Relaxed structures: RuCo5

Films of RuCo5 with (001) faces were cut to different thicknesses. Each has the bulk's composition, and bare surfaces. Indices refer to the conventional cell of the ordered crystal (P2/m). On the cubic axes of the simpler crystal in which Co and Ru aren't told apart, (001) is of the type {111}. The in-plane lattice was held at the bulk's, and all atoms relaxed.

RuCo5 (P2/m), spin-polarized, relaxed in PBE (Quantum ESPRESSO):
{"group": "P2/m", "cell": {"a": 4.408, "b": 2.531, "c": 6.208, "beta": 90.19}, "sites": [["Co", "1e", 0.5, 0.5, 0], ["Co", "2m", 0.3407, 0, 0.6642], ["Co", "2n", 0.1693, 0.5, 0.3419], ["Ru", "1a", 0, 0, 0]]}

The (001) surface of RuCo5 (P2/m), 6.2 Å film, spin-polarized, relaxed in PBE (Quantum ESPRESSO):
6
Lattice="4.4082 0 0 0 2.5305 0 0 0 17.2319" pbc="T T F"
Co 3.638 1.265 6.531
Co 1.486 0 6.572
Ru 4.386 0 8.616
Co 2.182 1.265 8.616
Co 2.878 0 10.659
Co 0.725 1.265 10.701

The (001) surface of RuCo5 (P2/m), 12.4 Å film, spin-polarized, relaxed in PBE (Quantum ESPRESSO):
12
Lattice="4.4082 0 0 0 2.5305 0 0 0 23.4225" pbc="T T F"
Co 3.648 1.265 6.538
Co 1.485 0 6.566
Ru 4.396 0 8.586
Co 2.189 1.265 8.566
Co 2.878 0 10.703
Co 0.72 1.265 10.744
Co 1.463 0 12.719
Co 3.622 1.265 12.679
Ru 4.354 0 14.837
Co 2.152 1.265 14.857
Co 2.857 0 16.857
Co 0.694 1.265 16.884

The (001) surface of RuCo5 (P2/m), 18.6 Å film, spin-polarized, relaxed in PBE (Quantum ESPRESSO):
18
Lattice="4.4082 0 0 0 2.5305 0 0 0 29.6132" pbc="T T F"
Co 3.642 1.265 6.523
Co 1.48 0 6.552
Ru 4.391 0 8.574
Co 2.186 1.265 8.557
Co 2.878 0 10.687
Co 0.72 1.265 10.729
Co 1.466 0 12.717
Co 3.627 1.265 12.679
Ru 4.364 0 14.807
Co 2.16 1.265 14.807
Co 2.853 0 16.896
Co 0.692 1.265 16.934
Co 1.442 0 18.926
Co 3.599 1.265 18.884
Ru 4.336 0 21.039
Co 2.134 1.265 21.056
Co 2.839 0 23.061
Co 0.678 1.265 23.09
